Relaxed structures: BaCaNi2Ru2Ge4

In BaCaNi2Ru2Ge4, every Ca atom was replaced by Sr or La. Each began in the structure of BaCaNi2Ru2Ge4, and the atoms and the lattice relaxed within its symmetry.

BaCaNi2Ru2Ge4 (C222), relaxed in BEEF-vdW (VASP):
{"group": "C222", "cell": {"a": 5.849, "b": 11.296, "c": 5.867}, "sites": [["Ba", "2a", 0, 0, 0], ["Ca", "2c", 0, 0.5, 0.5], ["Ge", "4g", 0, 0.3597, 0], ["Ge", "4h", 0, 0.1321, 0.5], ["Ni", "4k", 0.25, 0.25, 0.2548], ["Ru", "4k", 0.25, 0.25, 0.7423]]}

BaSrNi2Ru2Ge4 (C222), relaxed in PBEsol (our DFT code):
{"group": "C222", "cell": {"a": 5.743, "b": 11.487, "c": 5.745}, "sites": [["Ba", "2a", 0, 0, 0], ["Ge", "4g", 0, 0.3582, 0], ["Ge", "4h", 0, 0.1382, 0.5], ["Ni", "4k", 0.25, 0.25, 0.2522], ["Ru", "4k", 0.25, 0.25, 0.7465], ["Sr", "2c", 0, 0.5, 0.5]]}

BaSrNi2Ru2Ge4 (C222), relaxed in HSE06 (our DFT code):
{"group": "C222", "cell": {"a": 5.767, "b": 11.759, "c": 5.769}, "sites": [["Ba", "2a", 0, 0, 0], ["Ge", "4g", 0, 0.3539, 0], ["Ge", "4h", 0, 0.1437, 0.5], ["Ni", "4k", 0.25, 0.25, 0.2516], ["Ru", "4k", 0.25, 0.25, 0.7474], ["Sr", "2c", 0, 0.5, 0.5]]}

BaLaNi2Ru2Ge4 (C222), relaxed in PBEsol (our DFT code):
{"group": "C222", "cell": {"a": 5.762, "b": 11.122, "c": 5.771}, "sites": [["Ba", "2a", 0, 0, 0], ["Ge", "4g", 0, 0.3618, 0], ["Ge", "4h", 0, 0.1337, 0.5], ["La", "2c", 0, 0.5, 0.5], ["Ni", "4k", 0.25, 0.25, 0.2533], ["Ru", "4k", 0.25, 0.25, 0.7452]]}

BaLaNi2Ru2Ge4 (C222), relaxed in BEEF-vdW (VASP):
{"group": "C222", "cell": {"a": 5.876, "b": 11.347, "c": 5.885}, "sites": [["Ba", "2a", 0, 0, 0], ["Ge", "4g", 0, 0.3608, 0], ["Ge", "4h", 0, 0.1349, 0.5], ["La", "2c", 0, 0.5, 0.5], ["Ni", "4k", 0.25, 0.25, 0.2532], ["Ru", "4k", 0.25, 0.25, 0.7453]]}

BaLaNi2Ru2Ge4 (C222), relaxed in HSE06 (our DFT code):
{"group": "C222", "cell": {"a": 5.791, "b": 11.292, "c": 5.799}, "sites": [["Ba", "2a", 0, 0, 0], ["Ge", "4g", 0, 0.3569, 0], ["Ge", "4h", 0, 0.136, 0.5], ["La", "2c", 0, 0.5, 0.5], ["Ni", "4k", 0.25, 0.25, 0.2546], ["Ru", "4k", 0.25, 0.25, 0.7439]]}

BaSrNi2Ru2Ge4 (C222), held on the lattice of BaCaNi2Ru2Ge4, relaxed in r2SCAN (our DFT code):
{"group": "C222", "cell": {"a": 5.761, "b": 11.321, "c": 5.779}, "sites": [["Ba", "2a", 0, 0, 0], ["Ge", "4g", 0, 0.358, 0], ["Ge", "4h", 0, 0.1383, 0.5], ["Ni", "4k", 0.25, 0.25, 0.2524], ["Ru", "4k", 0.25, 0.25, 0.7464], ["Sr", "2c", 0, 0.5, 0.5]]}

BaSrNi2Ru2Ge4 (C222), held on the lattice of BaCaNi2Ru2Ge4, relaxed in PBEsol (our DFT code):
{"group": "C222", "cell": {"a": 5.738, "b": 11.002, "c": 5.755}, "sites": [["Ba", "2a", 0, 0, 0], ["Ge", "4g", 0, 0.3616, 0], ["Ge", "4h", 0, 0.1332, 0.5], ["Ni", "4k", 0.25, 0.25, 0.2533], ["Ru", "4k", 0.25, 0.25, 0.7452], ["Sr", "2c", 0, 0.5, 0.5]]}

BaSrNi2Ru2Ge4 (C222), held on the lattice of BaCaNi2Ru2Ge4, relaxed in HSE06 (our DFT code):
{"group": "C222", "cell": {"a": 5.77, "b": 11.155, "c": 5.786}, "sites": [["Ba", "2a", 0, 0, 0], ["Ge", "4g", 0, 0.358, 0], ["Ge", "4h", 0, 0.1375, 0.5], ["Ni", "4k", 0.25, 0.25, 0.2528], ["Ru", "4k", 0.25, 0.25, 0.746], ["Sr", "2c", 0, 0.5, 0.5]]}
